Relaxed structures: TaNbC2

In TaNbC2, one Nb atom in 7 was replaced by Cr or Hf. All runs used one cell of 28 atoms, in which the atoms and the lattice relaxed.

TaNbC2 (R-3m), relaxed in LDA (VASP):
{"group": "R-3m", "cell": {"a": 3.131, "c": 15.342}, "sites": [["C", "6c", 0, 0, 0.2511], ["Nb", "3b", 0, 0, 0.5], ["Ta", "3a", 0, 0, 0]]}

Cr substituting for Nb in TaNbC2 (R-3m), 1 in 7, relaxed in LDA (VASP):
{"group": "R-3", "cell": {"a": 8.249, "c": 15.246}, "sites": [["C", "6c", 0, 0, 0.2499], ["C", "18f", 0.046, 0.2333, 0.9171], ["C", "18f", 0.0488, 0.2384, 0.4177], ["Cr", "3a", 0, 0, 0], ["Nb", "18f", 0.0518, 0.243, 0.6674], ["Ta", "3b", 0, 0, 0.5], ["Ta", "18f", 0.0491, 0.2348, 0.1647]]}

Hf substituting for Nb in TaNbC2 (R-3m), 1 in 7, relaxed in LDA (VASP):
{"group": "R-3", "cell": {"a": 8.3, "c": 15.373}, "sites": [["C", "6c", 0, 0, 0.2484], ["C", "18f", 0.0474, 0.2383, 0.4178], ["C", "18f", 0.0493, 0.2404, 0.9153], ["Hf", "3a", 0, 0, 0], ["Nb", "18f", 0.0463, 0.2359, 0.6661], ["Ta", "3b", 0, 0, 0.5], ["Ta", "18f", 0.0483, 0.2393, 0.1668]]}
